Crystal record: MgCdPbZnTe4 (Cm)

MgCdPbZnTe4 was modelled from MgCd2ZnTe4 (Cm; itself made from MgCdTe2 by substitution) by making a 1 + 1 superlattice of Cd and Pb (001) planes (on the ordered crystal's own axes).

The geometry is from PBE (VASP, 450 eV cutoff) under symmetry constraints. Single-point runs followed with the hybrid HSE06 (VASP). Values from the machine-learned potential PET-OMat-S follow a separate relaxation.

Computing times, on virtual CPUs of a shared server
Method | k-points | One run
PBE (VASP) | 5×5×3 | 3.5 min on 2 CPUs
r2SCAN (VASP) | 5×5×3 | 30 min on 2 CPUs
HSE06 (VASP) | 3×3×2 | 6 min on 6 CPUs
PET-OMat-S | n/a | under 1 s on 1 CPU
One run is the wall time to compute the 8-atom cell from scratch, at fixed geometry with those k-points, plus any analysis of its bands, orbitals and charges, which differs between methods.

A machine-learned potential finds that this structure, once disturbed, distorts and gains at least 8 meV per atom. The HSE06 k-mesh misses a band edge, which was reached by a step of 0.44 eV along the PBE bands. Spin-orbit coupling is left out of the properties listed below, though the crystal holds Pb and Te.

Property | Method and value
Band gap (eV) | PBE gives 1.40, HSE06 gives 2.00
Formation energy (eV/atom) | PBE gives −0.469, PET-OMat-S gives −0.478
Volume per atom (Å³) | PBE gives 35.82, PET-OMat-S gives 35.93

In PBE the gap is indirect; the valence edge is mainly Te p.

At 0 K, PET-OMat-S finds almost no stiffness against one strain.

data_MgCdPbZnTe4
_symmetry_space_group_name_H-M 'Cm'
_symmetry_Int_Tables_number 8
_cell_length_a 16.041
_cell_length_b 4.625
_cell_length_c 7.754
_cell_angle_alpha 90
_cell_angle_beta 94.97
_cell_angle_gamma 90
loop_
_atom_site_label
_atom_site_fract_x
_atom_site_fract_y
_atom_site_fract_z
Mg1 0.7638 0 0.276
Zn1 0.2354 0 0.7687
Pb1 0.0077 0 0.9457
Cd1 0.5064 0 0.4862
Te1 0.2069 0 0.1012
Te2 0.9423 0 0.3015
Te3 0.6835 0 0.5957
Te4 0.404 0 0.775

Mg has 4 Te at 2.79 to 2.89 Å; Zn has 4 Te at 2.66 to 2.77 Å; Cd has 4 Te at 2.86 to 2.89 Å.